Relaxed structures from a DFT study of Er on Y's site in Y2O3 (Ia-3)

They can include metastable forms and reference structures, such as a clean host or a free molecule. Learned potentials proposed many of the starting structures, and made any amorphous part.

A periodic cell (ErO48Y31, charge -1, net moment 1 μB), relaxed in DD-RSH-CAM:
80
Lattice="0 0 -10.6087 0 10.6087 0 10.6087 0 0" pbc="T T T"
Y 10.605 5.325 -10.601
Y 7.969 7.607 -10.588
Y 5.283 10.605 -10.594
O 3.798 1.371 -9.567
O 6.776 3.916 -9.567
O 1.498 6.704 -9.563
O 9.135 9.234 -9.567
O 9.546 1.495 -9.245
O 1.036 3.825 -9.239
O 6.35 6.781 -9.228
O 4.248 9.103 -9.215
O 1.389 9.619 -9.247
O 6.675 1.048 -9.129
O 3.912 4.25 -9.137
O 9.226 6.345 -9.12
Y 5.272 2.632 -8.311
Y 0.086 8.029 -8.26
Y 2.28 5.29 -7.959
Y 7.604 5.305 -7.961
Y 8.298 10.606 -7.964
Er 2.941 10.516 -7.888
Y 10.599 2.651 -7.614
Y 5.311 7.958 -7.596
O 1.386 1.119 -6.815
O 9.204 4.24 -6.789
O 3.897 6.355 -6.815
O 6.693 9.572 -6.794
O 4.251 1.466 -6.685
O 6.335 3.81 -6.695
O 0.983 6.675 -6.707
O 9.486 9.105 -6.705
O 9.129 1.369 -6.373
O 6.777 6.68 -6.352
O 1.475 3.91 -6.347
O 3.928 9.21 -6.299
Y 2.574 7.661 -5.401
Y 0.078 10.527 -5.395
Y 5.319 0.004 -5.304
Y 2.648 2.303 -5.315
Y 7.952 2.989 -5.315
Y 5.276 5.316 -5.314
Y 10.596 5.283 -5.305
Y 7.95 8.305 -5.308
O 3.811 3.925 -4.26
O 9.107 6.675 -4.254
O 6.798 1.389 -4.247
O 1.498 9.215 -4.194
O 1.057 1.472 -3.941
O 9.54 3.801 -3.92
O 4.257 6.797 -3.934
O 6.362 9.13 -3.913
O 3.927 1.055 -3.815
O 6.676 4.264 -3.831
O 1.369 6.352 -3.844
O 9.234 9.547 -3.839
Y 5.302 2.657 -3.006
Y 10.606 7.954 -3.007
Y 2.298 0.003 -2.659
Y 2.996 5.329 -2.677
Y 8.298 5.299 -2.653
Y 7.611 10.604 -2.66
Y 10.607 2.648 -2.32
Y 5.295 7.958 -2.312
O 9.211 1.062 -1.508
O 1.378 4.266 -1.498
O 6.685 6.352 -1.484
O 3.921 9.567 -1.485
O 6.336 1.479 -1.385
O 4.25 3.824 -1.392
O 9.552 6.79 -1.384
O 1.03 9.126 -1.401
O 1.473 1.397 -1.069
O 3.819 6.69 -1.058
O 9.123 3.924 -1.046
O 6.789 9.224 -1.042
Y 10.597 0.006 -0.027
Y 7.944 2.302 -0.01
Y 2.644 2.996 -0.004
Y 5.296 5.306 -0.004
Y 2.643 8.322 -0.019

A periodic cell (ErO48Y31, charge -2), relaxed in DD-RSH-CAM:
80
Lattice="0 0 -10.6087 0 10.6087 0 10.6087 0 0" pbc="T T T"
Y 7.949 7.632 -10.604
Y 0.116 0.121 -10.493
Y 2.511 2.898 -10.447
O 3.987 1.42 -9.683
O 6.774 3.935 -9.571
O 1.479 6.701 -9.58
O 9.123 9.245 -9.534
O 9.448 1.514 -9.221
O 0.929 3.993 -9.201
O 6.325 6.811 -9.232
O 4.248 9.152 -9.246
O 6.694 1.038 -9.129
O 3.885 4.266 -9.123
O 9.196 6.379 -9.143
O 1.385 9.453 -9.105
Y 5.3 2.657 -8.339
Y 10.593 7.959 -8.308
Er 2.884 0.179 -8.103
Y 8.294 0.008 -7.959
Y 2.27 5.311 -7.962
Y 7.597 5.319 -7.962
Y 0.163 2.518 -7.717
Y 5.255 7.995 -7.609
O 9.193 4.315 -6.782
O 3.904 6.356 -6.79
O 6.673 9.564 -6.796
O 4.256 1.501 -6.722
O 6.344 3.831 -6.704
O 1.036 6.785 -6.685
O 9.543 9.112 -6.671
O 1.405 0.941 -6.619
O 9.138 1.373 -6.359
O 1.485 3.897 -6.353
O 6.762 6.701 -6.353
O 3.82 9.207 -6.308
Y 7.98 3.011 -5.352
Y 10.588 0.001 -5.276
Y 2.645 2.281 -5.308
Y 5.288 5.3 -5.319
Y 10.594 5.282 -5.334
Y 2.645 7.609 -5.302
Y 7.941 8.305 -5.307
Y 5.271 10.606 -5.34
O 6.797 1.386 -4.282
O 3.817 3.917 -4.264
O 9.116 6.689 -4.263
O 1.463 9.206 -4.242
O 1.028 1.49 -3.913
O 9.552 3.823 -3.933
O 4.254 6.776 -3.92
O 6.343 9.13 -3.931
O 3.922 1.048 -3.834
O 6.688 4.267 -3.845
O 1.375 6.338 -3.81
O 9.209 9.54 -3.797
Y 5.305 2.658 -3.011
Y 0.003 7.962 -2.988
Y 7.619 0.015 -2.658
Y 8.293 5.312 -2.665
Y 2.3 10.602 -2.662
Y 3 5.269 -2.626
Y 10.605 2.658 -2.312
Y 5.299 7.955 -2.315
O 9.234 1.082 -1.48
O 1.362 4.259 -1.468
O 6.677 6.357 -1.491
O 3.935 9.555 -1.507
O 6.366 1.475 -1.413
O 4.304 3.839 -1.416
O 9.527 6.822 -1.398
O 1.073 9.136 -1.375
O 1.503 1.397 -1.161
O 9.101 3.947 -1.064
O 3.811 6.687 -1.056
O 6.81 9.221 -1.081
Y 7.946 2.311 -0.016
Y 5.269 5.287 -0.013
Y 10.597 5.343 -0.02
Y 2.647 8.306 -0.001
Y 5.333 10.598 -0.01

A periodic cell (ErO48Y31, charge +1, net moment 1 μB), relaxed in DD-RSH-CAM:
80
Lattice="0 0 -10.6087 0 10.6087 0 10.6087 0 0" pbc="T T T"
O 3.836 1.393 -9.559
O 6.785 3.919 -9.57
O 9.146 9.211 -9.562
O 1.463 6.773 -9.547
O 9.567 1.472 -9.252
O 1.049 3.849 -9.235
O 6.336 6.794 -9.236
O 4.154 9.116 -9.235
O 6.687 1.042 -9.137
O 3.919 4.268 -9.135
O 9.202 6.324 -9.131
O 1.302 9.65 -8.95
Y 5.317 2.669 -8.319
Y 10.511 7.857 -8.261
Y 8.305 0 -7.962
Y 2.303 5.31 -7.956
Y 7.591 5.295 -7.953
Er 3.108 0.059 -7.887
Y 0.001 2.656 -7.624
Y 5.298 7.947 -7.606
O 1.392 1.017 -6.83
O 9.227 4.257 -6.797
O 3.914 6.357 -6.788
O 6.686 9.559 -6.8
O 4.285 1.503 -6.672
O 6.354 3.822 -6.696
O 1.033 6.769 -6.682
O 9.555 9.115 -6.69
O 9.137 1.38 -6.367
O 1.488 3.907 -6.365
O 6.782 6.692 -6.361
O 3.845 9.231 -6.331
Y 5.329 -0.001 -5.289
Y 2.656 2.309 -5.297
Y 7.961 2.999 -5.315
Y 0.003 5.289 -5.3
Y 5.307 5.302 -5.311
Y 2.652 7.605 -5.3
Y 7.957 8.301 -5.306
Y 0.002 10.603 -5.307
O 6.798 1.382 -4.255
O 3.82 3.913 -4.268
O 9.133 6.688 -4.261
O 1.486 9.224 -4.24
O 1.054 1.484 -3.934
O 9.561 3.816 -3.927
O 4.259 6.781 -3.928
O 6.364 9.123 -3.926
O 3.925 1.047 -3.817
O 6.689 4.256 -3.831
O 1.387 6.35 -3.821
O 9.233 9.561 -3.819
Y 5.31 2.654 -3.006
Y 10.607 7.948 -3.005
Y 2.311 0.006 -2.659
Y 3.004 5.283 -2.679
Y 8.306 5.303 -2.665
Y 7.6 10.606 -2.666
Y 0.006 2.669 -2.32
Y 5.331 7.946 -2.334
O 9.213 1.055 -1.508
O 1.385 4.261 -1.49
O 6.689 6.349 -1.493
O 3.936 9.538 -1.509
O 6.347 1.478 -1.385
O 4.255 3.817 -1.39
O 9.559 6.79 -1.388
O 1.065 9.118 -1.328
O 9.131 3.922 -1.054
O 3.826 6.673 -1.071
O 1.465 1.376 -1.047
O 6.79 9.225 -1.048
Y 10.522 0.028 -0.095
Y 2.723 8.224 -0.097
Y 5.303 0.005 -0.017
Y 7.944 2.313 -0.007
Y 2.651 3.005 -0.003
Y 5.316 5.288 -0.01
Y 10.603 5.304 -0.02
Y 7.945 7.601 -0.015

A periodic cell (ErO48Y31, charge +1, net moment 1 μB), relaxed in HSE06:
80
Lattice="0 0 -10.6087 0 10.6087 0 10.6087 0 0" pbc="T T T"
Y 10.604 0.011 -10.606
Y 5.305 5.31 -10.603
Y 7.959 7.613 -10.602
O 3.839 1.378 -9.581
O 6.79 3.925 -9.558
O 9.129 9.23 -9.55
O 1.492 6.707 -9.548
O 9.552 1.501 -9.231
O 1.032 3.833 -9.235
O 6.35 6.797 -9.222
O 4.283 9.104 -9.24
O 6.683 1.047 -9.108
O 3.917 4.259 -9.12
O 9.23 6.35 -9.108
O 1.379 9.618 -9.049
Y 5.301 2.666 -8.309
Y 10.603 7.952 -8.282
Y 2.306 5.3 -7.96
Y 7.596 5.314 -7.959
Er 3.104 10.569 -8.006
Y 8.303 10.607 -7.953
Y 10.526 2.728 -7.652
Y 5.313 7.941 -7.596
O 1.327 0.974 -6.946
O 9.21 4.28 -6.79
O 3.92 6.339 -6.785
O 6.683 9.568 -6.784
O 4.185 1.5 -6.676
O 6.336 3.806 -6.676
O 1.043 6.765 -6.674
O 9.564 9.122 -6.658
O 9.137 1.389 -6.351
O 1.474 3.844 -6.364
O 6.791 6.682 -6.339
O 3.829 9.221 -6.347
Y 7.947 3.003 -5.293
Y 5.312 5.315 -5.296
Y 10.601 5.301 -5.285
Y 2.65 7.608 -5.301
Y 7.944 8.291 -5.295
Y 5.306 10.6 -5.285
Y 2.712 2.364 -5.229
Y 10.542 10.583 -5.234
O 6.796 1.378 -4.259
O 9.125 6.682 -4.253
O 1.475 9.233 -4.255
O 3.813 3.93 -4.243
O 1.057 1.498 -3.976
O 9.561 3.811 -3.921
O 4.257 6.796 -3.918
O 6.346 9.123 -3.921
O 3.936 1.062 -3.793
O 6.683 4.261 -3.807
O 1.381 6.344 -3.809
O 9.223 9.558 -3.798
Y 5.326 2.66 -2.972
Y 0.004 7.941 -2.982
Y 7.607 0.001 -2.641
Y 3.001 5.321 -2.63
Y 8.3 5.306 -2.642
Y 2.313 10.604 -2.646
Y 10.607 2.661 -2.304
Y 5.308 7.956 -2.301
O 9.236 1.045 -1.49
O 1.383 4.263 -1.49
O 6.683 6.351 -1.483
O 3.926 9.565 -1.49
O 6.361 1.492 -1.378
O 4.26 3.822 -1.374
O 9.561 6.798 -1.375
O 1.049 9.118 -1.356
O 1.49 1.382 -1.061
O 9.126 3.926 -1.041
O 3.808 6.696 -1.032
O 6.802 9.23 -1.045
Y 5.326 0.003 -0.015
Y 7.953 2.313 -0.001
Y 2.652 3 -0.002
Y 0.002 5.32 -0.006
Y 2.661 8.3 -0.002
